Trigonal ScGaAs2 from first principles

ScGaAs2 was derived from ScGaN2 (R-3m; itself made from ScN by substitution) by replacing N by As.

Method
PBEsol: plane-wave DFT (ABINIT), gave the structure
PET-MAD-S 1.6: machine-learned potential, relaxed for itself
r2SCAN+rVV10: meta-GGA DFT (VASP), at the PBEsol geometry
optB88-vdW: plane-wave DFT (VASP), relaxed for itself

Computing times, on virtual CPUs of a shared server
Method | k-points | One run
PBEsol (ABINIT) | 12×12×12 | 4.7 min on 16 CPUs
optB88-vdW (VASP) | 12×12×12 | not given
r2SCAN+rVV10 (VASP) | 12×12×12 | not given
PET-MAD-S 1.6 | n/a | under 1 s on 1 CPU
One run is the wall time to compute the 4-atom cell from scratch, at fixed geometry with those k-points, plus any analysis of its bands, orbitals and charges, which differs between methods.

A machine-learned potential finds that this structure, once disturbed, distorts and gains at least 111 meV per atom. The density of states is a broadened average over interpolated bands, and can be 20% or more from the value at the Fermi level itself. The Fermi velocity is from interpolated bands, which at times puts it 10 to 20% too low.

Structure
The crystal is trigonal (R-3m). Its primitive cell in extended XYZ format, in Å:
4
Lattice="1.8757 3.2488 0 -1.8757 3.2488 0 0 -2.1659 6.399" pbc="T T T"
As 0 0 4.734
As 0 4.332 1.664
Sc 0 0 0
Ga 0 2.166 3.199

Stability
At 0 K, PET-MAD-S 1.6 finds no imaginary vibration in a supercell of 32 atoms.

Properties
Formation energy (eV/atom): PET-MAD-S 1.6 gives −0.658, optB88-vdW gives −0.554
Volume per atom (Å³): PBEsol gives 19.50, PET-MAD-S 1.6 gives 19.83, optB88-vdW gives 20.51
Bulk modulus (GPa): PET-MAD-S 1.6 gives 89
Density of states at E_F (states/eV per atom): PBEsol gives 0.42, r2SCAN+rVV10 gives 0.34, optB88-vdW gives 0.47
Mean Fermi velocity (10⁵ m/s): PBEsol gives 5.1, r2SCAN+rVV10 gives 5.1, optB88-vdW gives 4.7

It has no band gap in PBEsol, and the states at the Fermi level are mainly Sc d and As p.